Relaxed structures: Y6ScInN8

In Y6ScInN8, every In atom was replaced by Al or Ga. Each began in the structure of Y6ScInN8, and the atoms and the lattice relaxed within its symmetry.

Y6ScInN8 (P2/m), relaxed in HSE06 (VASP):
{"group": "P2/m", "cell": {"a": 5.902, "b": 3.402, "c": 11.195, "beta": 99.87}, "sites": [["In", "1e", 0.5, 0.5, 0], ["N", "2m", 0.1247, 0, 0.3724], ["N", "2m", 0.3678, 0, 0.1186], ["N", "2n", 0.1158, 0.5, 0.8818], ["N", "2n", 0.3745, 0.5, 0.629], ["Sc", "1a", 0, 0, 0], ["Y", "1f", 0, 0.5, 0.5], ["Y", "1g", 0.5, 0, 0.5], ["Y", "2m", 0.2511, 0, 0.7575], ["Y", "2n", 0.2493, 0.5, 0.2434]]}

Y6ScInN8 (P2/m), relaxed in r2SCAN-L (VASP):
{"group": "P2/m", "cell": {"a": 5.92, "b": 3.41, "c": 11.217, "beta": 99.87}, "sites": [["In", "1e", 0.5, 0.5, 0], ["N", "2m", 0.1246, 0, 0.3724], ["N", "2m", 0.3668, 0, 0.1189], ["N", "2n", 0.1147, 0.5, 0.8818], ["N", "2n", 0.3744, 0.5, 0.629], ["Sc", "1a", 0, 0, 0], ["Y", "1f", 0, 0.5, 0.5], ["Y", "1g", 0.5, 0, 0.5], ["Y", "2m", 0.2507, 0, 0.7575], ["Y", "2n", 0.2493, 0.5, 0.2435]]}

Y6ScInN8 (P2/m), relaxed in revTPSS (VASP):
{"group": "P2/m", "cell": {"a": 5.931, "b": 3.418, "c": 11.233, "beta": 99.89}, "sites": [["In", "1e", 0.5, 0.5, 0], ["N", "2m", 0.1245, 0, 0.3724], ["N", "2m", 0.3663, 0, 0.119], ["N", "2n", 0.1146, 0.5, 0.8818], ["N", "2n", 0.3745, 0.5, 0.6291], ["Sc", "1a", 0, 0, 0], ["Y", "1f", 0, 0.5, 0.5], ["Y", "1g", 0.5, 0, 0.5], ["Y", "2m", 0.2512, 0, 0.7579], ["Y", "2n", 0.2494, 0.5, 0.2435]]}

Y6ScAlN8 (P2/m), relaxed in HSE06 (VASP):
{"group": "P2/m", "cell": {"a": 5.835, "b": 3.352, "c": 11.073, "beta": 99.78}, "sites": [["Al", "1e", 0.5, 0.5, 0], ["N", "2m", 0.1258, 0, 0.3693], ["N", "2m", 0.3788, 0, 0.1074], ["N", "2n", 0.129, 0.5, 0.8874], ["N", "2n", 0.3763, 0.5, 0.6303], ["Sc", "1a", 0, 0, 0], ["Y", "1f", 0, 0.5, 0.5], ["Y", "1g", 0.5, 0, 0.5], ["Y", "2m", 0.2534, 0, 0.7618], ["Y", "2n", 0.2507, 0.5, 0.2391]]}

Y6ScAlN8 (P2/m), relaxed in r2SCAN-L (VASP):
{"group": "P2/m", "cell": {"a": 5.848, "b": 3.358, "c": 11.089, "beta": 99.76}, "sites": [["Al", "1e", 0.5, 0.5, 0], ["N", "2m", 0.1258, 0, 0.3691], ["N", "2m", 0.3788, 0, 0.1067], ["N", "2n", 0.1283, 0.5, 0.8876], ["N", "2n", 0.3761, 0.5, 0.6304], ["Sc", "1a", 0, 0, 0], ["Y", "1f", 0, 0.5, 0.5], ["Y", "1g", 0.5, 0, 0.5], ["Y", "2m", 0.2529, 0, 0.7618], ["Y", "2n", 0.2509, 0.5, 0.2387]]}

Y6ScGaN8 (P2/m), relaxed in HSE06 (VASP):
{"group": "P2/m", "cell": {"a": 5.881, "b": 3.359, "c": 11.072, "beta": 99.43}, "sites": [["Ga", "1e", 0.5, 0.5, 0], ["N", "2m", 0.1278, 0, 0.3701], ["N", "2m", 0.3784, 0, 0.1091], ["N", "2n", 0.1152, 0.5, 0.8835], ["N", "2n", 0.374, 0.5, 0.6302], ["Sc", "1a", 0, 0, 0], ["Y", "1f", 0, 0.5, 0.5], ["Y", "1g", 0.5, 0, 0.5], ["Y", "2m", 0.2499, 0, 0.7615], ["Y", "2n", 0.2533, 0.5, 0.2404]]}

Y6ScGaN8 (P2/m), relaxed in r2SCAN-L (VASP):
{"group": "P2/m", "cell": {"a": 5.901, "b": 3.367, "c": 11.086, "beta": 99.39}, "sites": [["Ga", "1e", 0.5, 0.5, 0], ["N", "2m", 0.128, 0, 0.3702], ["N", "2m", 0.3777, 0, 0.1091], ["N", "2n", 0.1128, 0.5, 0.8833], ["N", "2n", 0.3736, 0.5, 0.6304], ["Sc", "1a", 0, 0, 0], ["Y", "1f", 0, 0.5, 0.5], ["Y", "1g", 0.5, 0, 0.5], ["Y", "2m", 0.2492, 0, 0.7616], ["Y", "2n", 0.2539, 0.5, 0.2403]]}

Y6ScGaN8 (P2/m), relaxed in revTPSS (VASP):
{"group": "P2/m", "cell": {"a": 5.908, "b": 3.377, "c": 11.104, "beta": 99.46}, "sites": [["Ga", "1e", 0.5, 0.5, 0], ["N", "2m", 0.1276, 0, 0.37], ["N", "2m", 0.3772, 0, 0.1089], ["N", "2n", 0.1143, 0.5, 0.8836], ["N", "2n", 0.3739, 0.5, 0.6304], ["Sc", "1a", 0, 0, 0], ["Y", "1f", 0, 0.5, 0.5], ["Y", "1g", 0.5, 0, 0.5], ["Y", "2m", 0.2498, 0, 0.7617], ["Y", "2n", 0.2536, 0.5, 0.2401]]}
